Relaxed structures: GeS

In a sheet of GeS, one Ge atom in 16 was replaced by Al, Cu or In. All runs used one cell of 32 atoms, in which the atoms and the in-plane lattice relaxed.

Al substituting for Ge in a sheet of GeS, 1 in 16, spin-polarized, relaxed in r2SCAN:
32
Lattice="-13.8636 0 0 6.9318 -12.0062 0 0 0 14.3563" pbc="T T F"
Ge 0 -11.972 6.315
Ge -6.932 -6.036 6.277
Ge -3.436 -6.02 6.315
Ge 3.436 -6.02 6.315
Ge -8.693 -2.985 6.277
Ge -5.171 -2.985 6.277
Ge -1.766 -9.024 6.44
Ge 1.766 -9.024 6.44
Ge 0 -5.965 6.44
Ge -3.574 -11.987 6.55
Ge 3.574 -11.987 6.55
Ge -5.237 -9.108 6.55
Ge 5.237 -9.108 6.55
Ge -1.663 -2.917 6.55
Ge 1.663 -2.917 6.55
S -6.932 -4.002 7.563
S 0 -10.016 7.727
S -8.678 -6.967 7.652
S -5.186 -6.967 7.652
S -1.742 -6.998 7.727
S 1.742 -6.998 7.727
S -10.373 -4.032 7.652
S -3.491 -4.032 7.652
S -8.627 -1.007 7.652
S -5.237 -1.007 7.652
S -3.434 -9.987 7.884
S 3.434 -9.987 7.884
S 0 -4.039 7.884
S -6.932 -9.799 8.112
S -11.952 -1.104 8.112
S -1.911 -1.104 8.112
Al 0 0 8.664

Al substituting for Ge in a sheet of GeS, 1 in 16, spin-polarized, relaxed in PBEsol:
32
Lattice="-13.6949 0 0 6.8475 -11.8601 0 0 0 14.3563" pbc="T T F"
Ge -6.847 -5.975 6.236
Ge -8.598 -2.943 6.236
Ge -5.097 -2.943 6.236
Ge 0 -11.816 6.282
Ge -3.386 -5.952 6.282
Ge 3.386 -5.952 6.282
Ge -1.76 -8.923 6.432
Ge 1.76 -8.923 6.432
Ge 0 -5.875 6.432
Ge -3.549 -11.836 6.559
Ge 3.549 -11.836 6.559
Ge -5.177 -9.016 6.559
Ge 5.177 -9.016 6.559
Ge -1.628 -2.869 6.559
Ge 1.628 -2.869 6.559
S -6.847 -3.953 7.529
S -8.573 -6.877 7.642
S -5.122 -6.877 7.642
S -10.242 -3.986 7.642
S -3.453 -3.986 7.642
S -8.517 -0.998 7.642
S -5.178 -0.998 7.642
S 0 -9.898 7.729
S -1.724 -6.911 7.729
S 1.724 -6.911 7.729
S -3.382 -9.859 7.925
S 3.382 -9.859 7.925
S 0 -4.001 7.925
S -6.847 -9.65 8.176
S -11.781 -1.105 8.176
S -1.914 -1.105 8.176
Al 0 0 8.622

Al substituting for Ge in a sheet of GeS, 1 in 16, spin-polarized, relaxed in HSE06:
32
Lattice="-13.8389 0 0 6.9194 -11.9848 0 0 0 14.3563" pbc="T T F"
Ge 0 -11.948 6.309
Ge -6.919 -6.027 6.269
Ge -3.428 -6.011 6.309
Ge 3.428 -6.011 6.309
Ge -8.679 -2.979 6.269
Ge -5.16 -2.979 6.269
Ge -1.766 -9.009 6.44
Ge 1.766 -9.009 6.44
Ge 0 -5.951 6.44
Ge -3.575 -11.964 6.557
Ge 3.575 -11.964 6.557
Ge -5.23 -9.099 6.557
Ge 5.23 -9.099 6.557
Ge -1.655 -2.907 6.557
Ge 1.655 -2.907 6.557
S -8.663 -6.954 7.644
S -5.176 -6.954 7.644
S -10.354 -4.025 7.644
S -6.919 -3.995 7.551
S -3.485 -4.025 7.644
S -8.61 -1.006 7.644
S -5.228 -1.006 7.644
S 0 -9.998 7.722
S -1.739 -6.986 7.722
S 1.739 -6.986 7.722
S -3.426 -9.968 7.887
S 3.426 -9.968 7.887
S 0 -4.034 7.887
S -6.919 -9.776 8.124
S -11.926 -1.104 8.124
S -1.913 -1.104 8.124
Al 0 0 8.689

Cu substituting for Ge in a sheet of GeS, 1 in 16, spin-polarized, relaxed in r2SCAN:
32
Lattice="-13.8794 0 0 6.9397 -12.0199 0 0 0 14.3563" pbc="T T F"
Ge -6.94 -6.028 6.32
Ge -8.691 -2.996 6.32
Ge -5.189 -2.996 6.32
Ge 0 -11.979 6.359
Ge -3.435 -6.03 6.359
Ge 3.435 -6.03 6.359
Ge -1.767 -9.034 6.504
Ge 1.767 -9.034 6.504
Ge 0 -5.972 6.504
Ge -3.549 -11.99 6.562
Ge 3.549 -11.99 6.562
Ge -5.218 -9.099 6.562
Ge 5.218 -9.099 6.562
Ge -1.669 -2.952 6.562
Ge 1.669 -2.952 6.562
S -6.94 -4.007 7.624
S -8.686 -6.964 7.688
S -5.194 -6.964 7.688
S -10.374 -4.04 7.688
S -3.505 -4.04 7.688
S -8.628 -1.016 7.688
S -5.251 -1.016 7.688
S 0 -10.033 7.79
S -1.749 -7.003 7.79
S 1.749 -7.003 7.79
S -3.458 -10.01 7.925
S 3.458 -10.01 7.925
S 0 -4.021 7.925
Cu 0 0 7.903
S -6.94 -9.837 7.992
S -11.989 -1.091 7.992
S -1.89 -1.091 7.992

Cu substituting for Ge in a sheet of GeS, 1 in 16, spin-polarized, relaxed in PBEsol:
32
Lattice="-13.7026 0 0 6.8513 -11.8668 0 0 0 14.3563" pbc="T T F"
Ge -6.851 -5.947 6.328
Ge -8.576 -2.96 6.328
Ge -5.126 -2.96 6.328
Ge 0 -11.83 6.354
Ge -3.394 -5.952 6.354
Ge 3.394 -5.952 6.354
Ge -3.491 -11.827 6.537
Ge 3.491 -11.827 6.537
Ge -5.136 -8.976 6.537
Ge 5.136 -8.976 6.537
Ge -1.751 -8.922 6.489
Ge 1.751 -8.922 6.489
Ge 0 -5.889 6.489
Ge -1.646 -2.93 6.537
Ge 1.646 -2.93 6.537
S -8.576 -6.876 7.714
S -5.126 -6.876 7.714
S -10.243 -3.99 7.714
S -6.851 -3.956 7.664
S -3.46 -3.99 7.714
S -8.518 -1.001 7.714
S -5.185 -1.001 7.714
S 0 -9.905 7.798
S -1.727 -6.914 7.798
S 1.727 -6.914 7.798
S -3.412 -9.881 7.938
S 3.412 -9.881 7.938
S 0 -3.972 7.938
Cu 0 0 7.859
S -6.851 -9.703 7.984
S -11.829 -1.082 7.984
S -1.874 -1.082 7.984

In substituting for Ge in a sheet of GeS, 1 in 16, spin-polarized, relaxed in r2SCAN:
32
Lattice="-13.9482 0 0 6.9741 -12.0795 0 0 0 14.3563" pbc="T T F"
Ge 0 -12.078 6.465
Ge -1.751 -9.064 6.486
Ge 1.751 -9.064 6.486
Ge -8.715 -9.03 6.527
Ge -5.233 -9.03 6.527
Ge -6.974 -6.037 6.48
Ge -3.486 -6.04 6.465
Ge 0 -6.032 6.486
Ge 3.486 -6.04 6.465
Ge -12.178 -3.033 6.527
Ge -8.715 -3.021 6.48
Ge -5.233 -3.021 6.48
Ge -1.771 -3.033 6.527
Ge -10.436 -0.017 6.527
Ge -3.512 -0.017 6.527
In 0 0 6.769
S -3.482 -10.063 7.84
S 0 -10.068 7.805
S 3.482 -10.063 7.84
S -8.739 -7.008 7.815
S -5.21 -7.008 7.815
S -1.745 -7.046 7.805
S 1.745 -7.046 7.805
S -10.438 -4.064 7.815
S -3.51 -4.064 7.815
S -6.974 -4.027 7.803
S 0 -4.032 7.84
S -8.674 -1.008 7.815
S -5.274 -1.008 7.815
S -6.974 -9.854 7.948
S -12.021 -1.113 7.948
S -1.928 -1.113 7.948

In substituting for Ge in a sheet of GeS, 1 in 16, spin-polarized, relaxed in PBEsol:
32
Lattice="-13.7767 0 0 6.8883 -11.931 0 0 0 14.3563" pbc="T T F"
Ge 0 -11.927 6.434
Ge -6.888 -5.965 6.449
Ge -3.441 -5.967 6.434
Ge 3.441 -5.967 6.434
Ge -8.61 -2.983 6.449
Ge -5.166 -2.983 6.449
Ge -1.734 -8.955 6.464
Ge 1.734 -8.955 6.464
Ge -8.597 -8.935 6.526
Ge -5.18 -8.935 6.526
Ge 0 -5.951 6.464
Ge -12.036 -2.978 6.526
Ge -1.741 -2.978 6.526
Ge -10.328 -0.019 6.526
Ge -3.449 -0.019 6.526
In 0 0 6.863
S 0 -9.945 7.801
S -1.724 -6.958 7.801
S 1.724 -6.958 7.801
S -8.633 -6.918 7.809
S -5.144 -6.918 7.809
S -10.308 -4.017 7.809
S -6.888 -3.977 7.793
S -3.469 -4.017 7.809
S -8.563 -0.996 7.809
S -5.214 -0.996 7.809
S -3.436 -9.938 7.854
S 3.436 -9.938 7.854
S 0 -3.987 7.854
S -6.888 -9.702 8.01
S -11.846 -1.114 8.01
S -1.93 -1.114 8.01

In substituting for Ge in a sheet of GeS, 1 in 16, spin-polarized, relaxed in HSE06:
32
Lattice="-13.9266 0 0 6.9633 -12.0608 0 0 0 14.3563" pbc="T T F"
Ge 0 -12.059 6.457
Ge -1.75 -9.051 6.48
Ge 1.75 -9.051 6.48
Ge -8.698 -9.019 6.532
Ge -5.229 -9.019 6.532
Ge -6.963 -6.028 6.474
Ge -3.48 -6.031 6.457
Ge 0 -6.02 6.48
Ge 3.48 -6.031 6.457
Ge -12.159 -3.023 6.532
Ge -8.702 -3.017 6.474
Ge -5.225 -3.017 6.474
Ge -1.768 -3.023 6.532
Ge -10.425 -0.019 6.532
Ge -3.502 -0.019 6.532
In 0 0 6.836
S 0 -10.052 7.795
S -3.475 -10.047 7.837
S 3.475 -10.047 7.837
S -8.726 -6.994 7.808
S -5.2 -6.994 7.808
S -1.742 -7.035 7.795
S 1.742 -7.035 7.795
S -10.42 -4.06 7.808
S -3.506 -4.06 7.808
S -6.963 -4.02 7.794
S 0 -4.028 7.837
S -8.657 -1.007 7.808
S -5.269 -1.007 7.808
S -6.963 -9.821 7.968
S -11.987 -1.12 7.968
S -1.94 -1.12 7.968
